Relaxed structures from a DFT study of interstitial Ti in Sb2Te3 (R-3m)

They can include metastable forms and reference structures, such as a clean host or a free molecule. Learned potentials proposed many of the starting structures, and made any amorphous part.

A periodic cell (Sb20Te30Ti, charge +3, atomic moments summing to 0.8 μB), relaxed in r2SCAN+rVV10:
51
Lattice="10.7161 -3.7122 0 -4.2864 2.4748 -10.3073 0 14.8487 0" pbc="T T T"
Te 2.171 6.236 -10.295
Te -0.023 9.917 -10.235
Te 2.144 13.668 -10.233
Sb 6.474 8.645 -8.588
Sb 2.078 8.735 -8.362
Sb 4.229 12.418 -8.373
Sb -2.092 16.091 -8.373
Sb 6.422 1.159 -8.329
Sb 2.174 1.294 -8.268
Sb 4.311 4.887 -8.318
Sb 0.018 5.007 -8.319
Sb -2.182 8.563 -8.329
Sb 0.047 12.49 -8.252
Te -2.132 3.71 -6.663
Te 6.417 11.1 -6.69
Te -2.195 11.162 -6.673
Te 4.266 0.031 -6.617
Te 6.418 3.665 -6.649
Te 2.146 3.772 -6.614
Te -0.024 7.472 -6.627
Te 4.331 7.499 -6.644
Te 2.11 11.2 -6.625
Te -0.017 14.937 -6.585
Ti 6.429 8.713 -5.185
Te 6.449 -1.147 -3.669
Te -0.006 2.448 -3.712
Te 8.584 2.484 -3.716
Te 2.164 6.131 -3.718
Te 0.048 9.873 -3.687
Te 8.533 9.858 -3.668
Te 2.173 13.602 -3.689
Te 4.284 2.512 -3.645
Te 6.436 6.287 -3.639
Te 4.371 9.893 -3.625
Sb -0.041 4.924 -2.084
Sb 8.534 -2.4 -1.998
Sb 2.129 1.228 -2.008
Sb 6.44 1.359 -1.962
Sb 8.613 4.969 -1.997
Sb 2.075 8.558 -2.029
Sb 4.329 12.533 -2.012
Sb 4.234 4.969 -1.916
Sb 0.077 12.337 -1.917
Sb 6.382 8.703 -1.763
Te -0.007 7.403 -0.094
Te 2.177 11.154 -0.072
Te 4.3 0.026 -0.016
Te 8.577 0.017 0.001
Te 2.132 3.728 -0.012
Te 8.583 7.435 -0.004
Te 10.697 11.13 -0.021
